Computed properties of MgMnRh4O8 (F-43m)

This crystal was modelled from ZnRh2O4 (Fd-3m) by replacing Zn by Mg, then replacing 50% of the Mg by Mn in an ordered pattern.

How was it computed?
The geometry is from PBE (VASP, 520 eV cutoff) under symmetry constraints. Single-point runs followed with the hybrid HSEsol (our DFT code). Values from the machine-learned potential MACE-MPA-0 follow a separate relaxation.

Computing times, on virtual CPUs of a shared Intel Xeon (Granite Rapids) server
Method | k-points | One run
PBE (VASP) | 5×5×5 | not given
r2SCAN (our DFT code) | 5×5×5 | 86 s on 1 CPU
HSEsol (our DFT code) | 3×3×3 | 2.8 min on 2 CPUs
MACE-MPA-0 | n/a | under 1 s on 1 CPU
One run is the wall time to compute the 14-atom cell from scratch, at fixed geometry with those k-points, plus any analysis of its bands, orbitals and charges, which differs between methods.

The HSEsol k-mesh misses a band edge, which was reached by a step of 0.39 eV along the PBE bands. The formation energy's elemental references include antiferromagnetic fcc Mn. The spins were started parallel, and another order may lie lower.

Where are the atoms?
The crystal is cubic (F-43m). Its primitive cell in extended XYZ format, in Å:
14
Lattice="0 4.323 4.323 4.323 0 4.323 4.323 4.323 0" pbc="T T T"
O 5.305 3.341 5.305
O 5.497 5.497 7.472
O 7.472 7.472 7.472
O 7.472 5.497 5.497
O 3.341 3.341 3.341
O 3.341 5.305 5.305
O 5.497 7.472 5.497
O 5.305 5.305 3.341
Mn 2.162 2.162 2.162
Mg 0 0 0
Rh 3.242 3.242 5.405
Rh 3.242 5.405 3.242
Rh 5.405 3.242 3.242
Rh 5.405 5.405 5.405

What does the calculation predict?
Property | Method and value
Band gap (eV) | PBE gives 0.78, HSEsol gives 2.71
Formation energy (eV/atom) | PBE gives −1.125
Spin moment per atom (μB) | PBE gives 0.36, HSEsol gives 0.36
Volume per atom (Å³) | PBE gives 11.54, MACE-MPA-0 gives 11.75
Bulk modulus (GPa) | MACE-MPA-0 gives 165
Harmonic-mean electron mass (m_e) | PBE gives 0.609

In PBE the valence edge is mainly Rh d and O p.

What is known of its stability?
At 0 K, MACE-MPA-0 finds no imaginary vibration at the zone centre.